Relaxed structures: SnReS4

In SnReS4, every S atom was replaced by Se or Te. Each began in the structure of SnReS4, and the atoms and the lattice relaxed within its symmetry.

SnReSe4 (P3m1), held on the lattice of SnReS4, spin-polarized, relaxed in rev-vdW-DF2 (VASP):
{"group": "P3m1", "cell": {"a": 3.525, "c": 11.453}, "sites": [["Re", "1a", 0, 0, 0.1276], ["Se", "1a", 0, 0, 0.7708], ["Se", "1b", "1/3", "2/3", 0.4742], ["Se", "1b", "1/3", "2/3", 0.9959], ["Se", "1c", "2/3", "1/3", 0.2582], ["Sn", "1c", "2/3", "1/3", 0.6233]]}
